Relaxed structures: MgHfIr2

Films of MgHfIr2 with (110) faces were cut to different thicknesses. Each has the bulk's composition, and bare surfaces. The in-plane lattice was held at the bulk's, and all atoms relaxed.

MgHfIr2 (Fm-3m), relaxed in r2SCAN (VASP):
{"group": "Fm-3m", "cell": {"a": 6.339}, "sites": [["Hf", "4b", 0, 0, 0.5], ["Ir", "8c", 0.25, 0.25, 0.25], ["Mg", "4a", 0, 0, 0]]}

MgHfIr2 (Fm-3m), relaxed in r2SCAN-L (VASP):
{"group": "Fm-3m", "cell": {"a": 6.364}, "sites": [["Hf", "4b", 0, 0, 0.5], ["Ir", "8c", 0.25, 0.25, 0.25], ["Mg", "4a", 0, 0, 0]]}

The (110) surface of MgHfIr2 (Fm-3m), 4.5 Å film, relaxed in r2SCAN (VASP):
8
Lattice="4.4822 0 0 0 6.3388 0 0 0 15.2327" pbc="T T F"
Mg 2.241 3.169 6.283
Hf 2.241 0 6.567
Ir 0 1.586 6.617
Ir 0 4.752 6.617
Ir 2.241 1.583 8.616
Ir 2.241 4.756 8.616
Hf 0 3.169 8.666
Mg 0 0 8.95

The (110) surface of MgHfIr2 (Fm-3m), 4.5 Å film, relaxed in PBEsol (VASP):
8
Lattice="4.4651 0 0 0 6.3147 0 0 0 15.2327" pbc="T T F"
Mg 2.233 3.157 6.254
Hf 2.233 0 6.562
Ir 0 1.573 6.636
Ir 0 4.742 6.636
Ir 2.233 1.585 8.597
Ir 2.233 4.73 8.597
Hf 0 3.157 8.671
Mg 0 0 8.979

The (110) surface of MgHfIr2 (Fm-3m), 6.7 Å film, relaxed in r2SCAN (VASP):
12
Lattice="4.4822 0 0 0 6.3388 0 0 0 17.4654" pbc="T T F"
Mg 2.241 3.169 6.158
Hf 2.241 0 6.569
Ir 0 1.6 6.599
Ir 0 4.738 6.599
Mg 0 0 8.733
Ir 2.241 1.593 8.733
Hf 0 3.169 8.733
Ir 2.241 4.746 8.733
Hf 2.241 0 10.896
Ir 0 1.6 10.867
Ir 0 4.738 10.867
Mg 2.241 3.169 11.307

The (110) surface of MgHfIr2 (Fm-3m), 6.7 Å film, relaxed in PBEsol (VASP):
12
Lattice="4.4651 0 0 0 6.3147 0 0 0 17.4654" pbc="T T F"
Mg 2.233 3.157 6.15
Hf 2.233 0 6.579
Ir 0 1.592 6.61
Ir 0 4.722 6.61
Mg 0 0 8.733
Ir 2.233 1.59 8.733
Hf 0 3.157 8.733
Ir 2.233 4.725 8.733
Hf 2.233 0 10.887
Ir 0 1.592 10.856
Ir 0 4.722 10.856
Mg 2.233 3.157 11.315

The (110) surface of MgHfIr2 (Fm-3m), 8.9 Å film, relaxed in r2SCAN (VASP):
16
Lattice="4.4822 0 0 0 6.3388 0 0 0 19.6981" pbc="T T F"
Mg 2.241 3.169 6.157
Hf 2.241 0 6.519
Ir 0 1.619 6.598
Ir 0 4.72 6.598
Mg 0 0 8.734
Ir 2.241 1.578 8.698
Hf 0 3.169 8.71
Ir 2.241 4.761 8.698
Hf 2.241 0 10.988
Ir 0 1.592 11
Mg 2.241 3.169 10.964
Ir 0 4.747 11
Ir 2.241 1.551 13.101
Ir 2.241 4.788 13.101
Hf 0 3.169 13.179
Mg 0 0 13.542

The (110) surface of MgHfIr2 (Fm-3m), 8.9 Å film, relaxed in PBEsol (VASP):
16
Lattice="4.4651 0 0 0 6.3147 0 0 0 19.6981" pbc="T T F"
Mg 2.233 3.157 6.147
Hf 2.233 0 6.528
Ir 0 1.613 6.616
Ir 0 4.702 6.616
Mg 0 0 8.745
Ir 2.233 1.572 8.693
Hf 0 3.157 8.723
Ir 2.233 4.743 8.693
Hf 2.233 0 10.975
Ir 0 1.585 11.005
Mg 2.233 3.157 10.953
Ir 0 4.729 11.005
Ir 2.233 1.544 13.082
Ir 2.233 4.771 13.082
Hf 0 3.157 13.17
Mg 0 0 13.551

The (110) surface of MgHfIr2 (Fm-3m), 11.2 Å film, relaxed in r2SCAN (VASP):
20
Lattice="4.4822 0 0 0 6.3388 0 0 0 21.9308" pbc="T T F"
Mg 2.241 3.169 6.149
Hf 2.241 0 6.537
Ir 0 1.616 6.587
Ir 0 4.723 6.587
Mg 0 0 8.724
Ir 2.241 1.584 8.718
Hf 0 3.169 8.689
Ir 2.241 4.755 8.718
Hf 2.241 0 10.965
Ir 0 1.586 10.965
Mg 2.241 3.169 10.965
Ir 0 4.753 10.965
Mg 0 0 13.206
Ir 2.241 1.584 13.213
Hf 0 3.169 13.242
Ir 2.241 4.755 13.213
Ir 0 1.616 15.344
Ir 0 4.723 15.344
Hf 2.241 0 15.394
Mg 2.241 3.169 15.782

The (110) surface of MgHfIr2 (Fm-3m), 11.2 Å film, relaxed in PBEsol (VASP):
20
Lattice="4.4651 0 0 0 6.3147 0 0 0 21.9308" pbc="T T F"
Mg 2.233 3.157 6.148
Hf 2.233 0 6.55
Ir 0 1.606 6.606
Ir 0 4.708 6.606
Mg 0 0 8.738
Ir 2.233 1.578 8.72
Hf 0 3.157 8.698
Ir 2.233 4.737 8.72
Hf 2.233 0 10.965
Ir 0 1.581 10.965
Mg 2.233 3.157 10.965
Ir 0 4.734 10.965
Mg 0 0 13.193
Ir 2.233 1.578 13.21
Hf 0 3.157 13.232
Ir 2.233 4.737 13.21
Ir 0 1.606 15.324
Ir 0 4.708 15.324
Hf 2.233 0 15.381
Mg 2.233 3.157 15.783
